Relaxed structures: Ba5Ga5Si

In Ba5Ga5Si, one Si atom in 4 was replaced by Ge, Sn or Sb. All runs used one cell of 44 atoms, in which the atoms and the lattice relaxed.

Ba5Ga5Si (P-6m2), relaxed in r2SCAN:
{"group": "P-6m2", "cell": {"a": 5.921, "c": 10.842}, "sites": [["Ba", "1e", "2/3", "1/3", 0], ["Ba", "2g", 0, 0, 0.1999], ["Ba", "2h", "1/3", "2/3", 0.3242], ["Ga", "2i", "2/3", "1/3", 0.3264], ["Ga", "3k", 0.3049, 0.1525, 0.5], ["Si", "1c", "1/3", "2/3", 0]]}

Ba5Ga5Si (P-6m2), relaxed in PBEsol:
{"group": "P-6m2", "cell": {"a": 5.835, "c": 10.642}, "sites": [["Ba", "1e", "2/3", "1/3", 0], ["Ba", "2g", 0, 0, 0.1989], ["Ba", "2h", "1/3", "2/3", 0.3246], ["Ga", "2i", "2/3", "1/3", 0.3217], ["Ga", "3k", 0.3066, 0.1533, 0.5], ["Si", "1c", "1/3", "2/3", 0]]}

Ba5Ga5Si (P-6m2), relaxed in HISS:
{"group": "P-6m2", "cell": {"a": 5.904, "c": 10.868}, "sites": [["Ba", "1e", "2/3", "1/3", 0], ["Ba", "2g", 0, 0, 0.1999], ["Ba", "2h", "1/3", "2/3", 0.3247], ["Ga", "2i", "2/3", "1/3", 0.3263], ["Ga", "3k", 0.3069, 0.1535, 0.5], ["Si", "1c", "1/3", "2/3", 0]]}

Ba5Ga5Si (P-6m2), relaxed in HSE06:
{"group": "P-6m2", "cell": {"a": 5.928, "c": 10.882}, "sites": [["Ba", "1e", "2/3", "1/3", 0], ["Ba", "2g", 0, 0, 0.1999], ["Ba", "2h", "1/3", "2/3", 0.325], ["Ga", "2i", "2/3", "1/3", 0.3244], ["Ga", "3k", 0.3076, 0.1538, 0.5], ["Si", "1c", "1/3", "2/3", 0]]}

Ge substituting for Si in Ba5Ga5Si (P-6m2), 1 in 4, relaxed in r2SCAN:
{"group": "P-6m2", "cell": {"a": 11.841, "c": 10.858}, "sites": [["Ba", "1c", "1/3", "2/3", 0], ["Ba", "2g", 0, 0, 0.2004], ["Ba", "2i", "2/3", "1/3", 0.3247], ["Ba", "3j", 0.3332, 0.1666, 0], ["Ba", "6n", 0.0011, 0.5005, 0.2009], ["Ba", "6n", 0.1666, 0.3331, 0.3245], ["Ga", "2h", "1/3", "2/3", 0.3266], ["Ga", "3k", 0.1526, 0.0763, 0.5], ["Ga", "3k", 0.1528, 0.5764, 0.5], ["Ga", "6m", 0.4237, 0.0762, 0.5], ["Ga", "6n", 0.3333, 0.1667, 0.3267], ["Ge", "1e", "2/3", "1/3", 0], ["Si", "3j", 0.1667, 0.3334, 0]]}

Ge substituting for Si in Ba5Ga5Si (P-6m2), 1 in 4, relaxed in PBEsol:
{"group": "P-6m2", "cell": {"a": 11.675, "c": 10.649}, "sites": [["Ba", "1c", "1/3", "2/3", 0], ["Ba", "2g", 0, 0, 0.1994], ["Ba", "2i", "2/3", "1/3", 0.3251], ["Ba", "3j", 0.3326, 0.1663, 0], ["Ba", "6n", 0.0014, 0.5007, 0.1993], ["Ba", "6n", 0.1666, 0.3332, 0.3246], ["Ga", "2h", "1/3", "2/3", 0.3217], ["Ga", "3k", 0.1533, 0.0767, 0.5], ["Ga", "3k", 0.1535, 0.5767, 0.5], ["Ga", "6m", 0.4233, 0.0766, 0.5], ["Ga", "6n", 0.3334, 0.1667, 0.3218], ["Ge", "1e", "2/3", "1/3", 0], ["Si", "3j", 0.1668, 0.3336, 0]]}

Ge substituting for Si in Ba5Ga5Si (P-6m2), 1 in 4, relaxed in HSE06:
{"group": "P-6m2", "cell": {"a": 11.862, "c": 10.889}, "sites": [["Ba", "1c", "1/3", "2/3", 0], ["Ba", "2g", 0, 0, 0.2005], ["Ba", "2i", "2/3", "1/3", 0.3258], ["Ba", "3j", 0.3322, 0.1661, 0], ["Ba", "6n", 0.0008, 0.5004, 0.2002], ["Ba", "6n", 0.1666, 0.3332, 0.3251], ["Ga", "2h", "1/3", "2/3", 0.3245], ["Ga", "3k", 0.1538, 0.0769, 0.5], ["Ga", "3k", 0.1539, 0.5769, 0.5], ["Ga", "6m", 0.423, 0.0768, 0.5], ["Ga", "6n", 0.3333, 0.1667, 0.3244], ["Ge", "1e", "2/3", "1/3", 0], ["Si", "3j", 0.1668, 0.3336, 0]]}

Sn substituting for Si in Ba5Ga5Si (P-6m2), 1 in 4, relaxed in r2SCAN:
{"group": "P-6m2", "cell": {"a": 11.876, "c": 10.889}, "sites": [["Ba", "1c", "1/3", "2/3", 0], ["Ba", "2g", 0, 0, 0.2069], ["Ba", "2i", "2/3", "1/3", 0.3307], ["Ba", "3j", 0.3208, 0.1604, 0], ["Ba", "6n", 0.1671, 0.3341, 0.3246], ["Ba", "6n", 0.5004, 0.0007, 0.1997], ["Ga", "2h", "1/3", "2/3", 0.3274], ["Ga", "3k", 0.1524, 0.5762, 0.5], ["Ga", "3k", 0.1526, 0.0763, 0.5], ["Ga", "6m", 0.4227, 0.0752, 0.5], ["Ga", "6n", 0.3331, 0.1665, 0.3271], ["Si", "3j", 0.1681, 0.3362, 0], ["Sn", "1e", "2/3", "1/3", 0]]}

Sn substituting for Si in Ba5Ga5Si (P-6m2), 1 in 4, relaxed in PBEsol:
{"group": "P-6m2", "cell": {"a": 11.704, "c": 10.685}, "sites": [["Ba", "1c", "1/3", "2/3", 0], ["Ba", "2g", 0, 0, 0.2046], ["Ba", "2i", "2/3", "1/3", 0.3308], ["Ba", "3j", 0.3208, 0.1604, 0], ["Ba", "6n", 0.1669, 0.3339, 0.3248], ["Ba", "6n", 0.5001, 0.0002, 0.1987], ["Ga", "2h", "1/3", "2/3", 0.3223], ["Ga", "3k", 0.1533, 0.5767, 0.5], ["Ga", "3k", 0.1535, 0.0767, 0.5], ["Ga", "6m", 0.4223, 0.0756, 0.5], ["Ga", "6n", 0.3335, 0.1667, 0.3221], ["Si", "3j", 0.1681, 0.3362, 0], ["Sn", "1e", "2/3", "1/3", 0]]}

Sn substituting for Si in Ba5Ga5Si (P-6m2), 1 in 4, relaxed in HSE06:
{"group": "P-6m2", "cell": {"a": 11.895, "c": 10.923}, "sites": [["Ba", "1c", "1/3", "2/3", 0], ["Ba", "2g", 0, 0, 0.2064], ["Ba", "2i", "2/3", "1/3", 0.3313], ["Ba", "3j", 0.3206, 0.1603, 0], ["Ba", "6n", 0.1671, 0.3341, 0.3253], ["Ba", "6n", 0.5003, 0.0006, 0.1992], ["Ga", "2h", "1/3", "2/3", 0.3249], ["Ga", "3k", 0.1538, 0.0769, 0.5], ["Ga", "3k", 0.1539, 0.577, 0.5], ["Ga", "6m", 0.4221, 0.0758, 0.5], ["Ga", "6n", 0.3332, 0.1666, 0.3248], ["Si", "3j", 0.168, 0.336, 0], ["Sn", "1e", "2/3", "1/3", 0]]}

Sb substituting for Si in Ba5Ga5Si (P-6m2), 1 in 4, relaxed in r2SCAN:
{"group": "P-6m2", "cell": {"a": 11.855, "c": 10.893}, "sites": [["Ba", "1c", "1/3", "2/3", 0], ["Ba", "2g", 0, 0, 0.2092], ["Ba", "2i", "2/3", "1/3", 0.3281], ["Ba", "3j", 0.3196, 0.1598, 0], ["Ba", "6n", 0.0028, 0.5014, 0.2032], ["Ba", "6n", 0.1667, 0.3334, 0.3243], ["Ga", "2h", "1/3", "2/3", 0.3272], ["Ga", "3k", 0.152, 0.576, 0.5], ["Ga", "3k", 0.1538, 0.0769, 0.5], ["Ga", "6m", 0.4233, 0.0763, 0.5], ["Ga", "6n", 0.334, 0.167, 0.3256], ["Sb", "1e", "2/3", "1/3", 0], ["Si", "3j", 0.1679, 0.3359, 0]]}

Sb substituting for Si in Ba5Ga5Si (P-6m2), 1 in 4, relaxed in PBEsol:
{"group": "P-6m2", "cell": {"a": 11.677, "c": 10.707}, "sites": [["Ba", "1c", "1/3", "2/3", 0], ["Ba", "2g", 0, 0, 0.2065], ["Ba", "2i", "2/3", "1/3", 0.3281], ["Ba", "3j", 0.3206, 0.1603, 0], ["Ba", "6n", 0.0023, 0.5012, 0.2021], ["Ba", "6n", 0.1667, 0.3333, 0.3242], ["Ga", "2h", "1/3", "2/3", 0.322], ["Ga", "3k", 0.1535, 0.5767, 0.5], ["Ga", "3k", 0.1547, 0.0773, 0.5], ["Ga", "6m", 0.4225, 0.0766, 0.5], ["Ga", "6n", 0.334, 0.167, 0.3209], ["Sb", "1e", "2/3", "1/3", 0], ["Si", "3j", 0.1678, 0.3356, 0]]}

Sb substituting for Si in Ba5Ga5Si (P-6m2), 1 in 4, relaxed in HISS:
{"group": "P-6m2", "cell": {"a": 11.835, "c": 10.899}, "sites": [["Ba", "1c", "1/3", "2/3", 0], ["Ba", "2g", 0, 0, 0.2084], ["Ba", "2i", "2/3", "1/3", 0.3282], ["Ba", "3j", 0.3195, 0.1598, 0], ["Ba", "6n", 0.003, 0.5015, 0.2033], ["Ba", "6n", 0.1667, 0.3334, 0.3248], ["Ga", "2h", "1/3", "2/3", 0.3271], ["Ga", "3k", 0.1527, 0.5764, 0.5], ["Ga", "3k", 0.1542, 0.0771, 0.5], ["Ga", "6m", 0.4232, 0.0767, 0.5], ["Ga", "6n", 0.3341, 0.167, 0.3258], ["Sb", "1e", "2/3", "1/3", 0], ["Si", "3j", 0.1678, 0.3357, 0]]}

Sb substituting for Si in Ba5Ga5Si (P-6m2), 1 in 4, relaxed in HSE06:
{"group": "P-6m2", "cell": {"a": 11.881, "c": 10.913}, "sites": [["Ba", "1c", "1/3", "2/3", 0], ["Ba", "2g", 0, 0, 0.2082], ["Ba", "2i", "2/3", "1/3", 0.3284], ["Ba", "3j", 0.3195, 0.1597, 0], ["Ba", "6n", 0.0027, 0.5013, 0.2027], ["Ba", "6n", 0.1667, 0.3334, 0.3251], ["Ga", "2h", "1/3", "2/3", 0.3248], ["Ga", "3k", 0.1532, 0.5766, 0.5], ["Ga", "3k", 0.1547, 0.0773, 0.5], ["Ga", "6m", 0.423, 0.077, 0.5], ["Ga", "6n", 0.3341, 0.1671, 0.3236], ["Sb", "1e", "2/3", "1/3", 0], ["Si", "3j", 0.1678, 0.3356, 0]]}
